Relaxed structures: CuBSSe

In CuBSSe, every S atom was replaced by O or Te. Each began in the structure of CuBSSe, and the atoms and the lattice relaxed within its symmetry.

CuBSSe (Cc), relaxed in PBEsol (VASP):
{"group": "Cc", "cell": {"a": 7.216, "b": 7.214, "c": 5.817, "beta": 126.95}, "sites": [["B", "4a", 0.4766, 0.1143, 0.9995], ["Cu", "4a", 0.4999, 0.3631, 0.5006], ["S", "4a", 0.3832, 0.0988, 0.249], ["Se", "4a", 0.3354, 0.3527, 0.7505]]}

CuBSSe (Cc), relaxed in PBEsol+U (our DFT code):
{"group": "Cc", "cell": {"a": 7.291, "b": 7.291, "c": 5.811, "beta": 127.39}, "sites": [["B", "4a", 0.4774, 0.1149, 0.9997], ["Cu", "4a", 0.4988, 0.3646, 0.5002], ["S", "4a", 0.3859, 0.0962, 0.2494], ["Se", "4a", 0.333, 0.3501, 0.7503]]}

CuBSSe (Cc), relaxed in PBE0 (our DFT code):
{"group": "Cc", "cell": {"a": 7.327, "b": 7.327, "c": 5.821, "beta": 127.49}, "sites": [["B", "4a", 0.4774, 0.1154, 0.9996], ["Cu", "4a", 0.4995, 0.3641, 0.5005], ["S", "4a", 0.3862, 0.0956, 0.2494], ["Se", "4a", 0.332, 0.3496, 0.7501]]}

CuBTeSe (Cc), relaxed in PBEsol+U (our DFT code):
{"group": "Cc", "cell": {"a": 7.767, "b": 7.769, "c": 6.262, "beta": 126.45}, "sites": [["B", "4a", 0.2526, 0.1115, 0.0003], ["Cu", "4a", 0.2781, 0.3661, 0.4995], ["Se", "4a", 0.1592, 0.1021, 0.2509], ["Te", "4a", 0.1147, 0.3536, 0.7488]]}

CuBTeSe (Cc), relaxed in r2SCAN (our DFT code):
{"group": "Cc", "cell": {"a": 7.761, "b": 7.764, "c": 6.322, "beta": 126.22}, "sites": [["B", "4a", 0.2525, 0.1123, 0.0002], ["Cu", "4a", 0.2778, 0.3647, 0.4996], ["Se", "4a", 0.1573, 0.1034, 0.2504], ["Te", "4a", 0.117, 0.3559, 0.7494]]}

CuBTeSe (Cc), relaxed in PBE0 (our DFT code):
{"group": "Cc", "cell": {"a": 7.809, "b": 7.811, "c": 6.28, "beta": 126.55}, "sites": [["B", "4a", 0.2526, 0.1122, 0.0002], ["Cu", "4a", 0.2784, 0.3654, 0.4996], ["Se", "4a", 0.1597, 0.1009, 0.2508], ["Te", "4a", 0.1138, 0.3532, 0.7489]]}

CuBTeSe (Cc), relaxed in HSE06 (our DFT code):
{"group": "Cc", "cell": {"a": 7.812, "b": 7.814, "c": 6.281, "beta": 126.55}, "sites": [["B", "4a", 0.2526, 0.1122, 0.0002], ["Cu", "4a", 0.2784, 0.3654, 0.4996], ["Se", "4a", 0.1597, 0.1009, 0.2508], ["Te", "4a", 0.1137, 0.3532, 0.7489]]}
